Relaxed structures: TaFeNi2

In TaFeNi2, every Fe atom was replaced by Mn or Pd. Each began in the structure of TaFeNi2, and the atoms and the lattice relaxed within its symmetry.

TaFeNi2 (P4/mmm), spin-polarized, relaxed in PBEsol (VASP):
{"group": "P4/mmm", "cell": {"a": 3.558, "c": 3.744}, "sites": [["Fe", "1c", 0.5, 0.5, 0], ["Ni", "2e", 0, 0.5, 0.5], ["Ta", "1a", 0, 0, 0]]}

TaMnNi2 (P4/mmm), spin-polarized, relaxed in r2SCAN (our DFT code):
{"group": "P4/mmm", "cell": {"a": 3.646, "c": 3.757}, "sites": [["Mn", "1c", 0.5, 0.5, 0], ["Ni", "2e", 0, 0.5, 0.5], ["Ta", "1a", 0, 0, 0]]}

TaPdNi2 (P4/mmm), unstable to distortion according to a learned potential, relaxed in r2SCAN (our DFT code):
{"group": "P4/mmm", "cell": {"a": 3.914, "c": 3.447}, "sites": [["Ni", "2e", 0, 0.5, 0.5], ["Pd", "1c", 0.5, 0.5, 0], ["Ta", "1a", 0, 0, 0]]}

TaPdNi2 (P4/mmm), held on the lattice of TaFeNi2, spin-polarized, relaxed in PBEsol (VASP):
{"group": "P4/mmm", "cell": {"a": 3.558, "c": 3.744}, "sites": [["Ni", "2e", 0, 0.5, 0.5], ["Pd", "1c", 0.5, 0.5, 0], ["Ta", "1a", 0, 0, 0]]}

TaPdNi2 (P4/mmm), held on the lattice of TaFeNi2, spin-polarized, relaxed in r2SCAN (our DFT code) (doubtful):
{"group": "P4/mmm", "cell": {"a": 3.579, "c": 3.781}, "sites": [["Ni", "2e", 0, 0.5, 0.5], ["Pd", "1c", 0.5, 0.5, 0], ["Ta", "1a", 0, 0, 0]]}
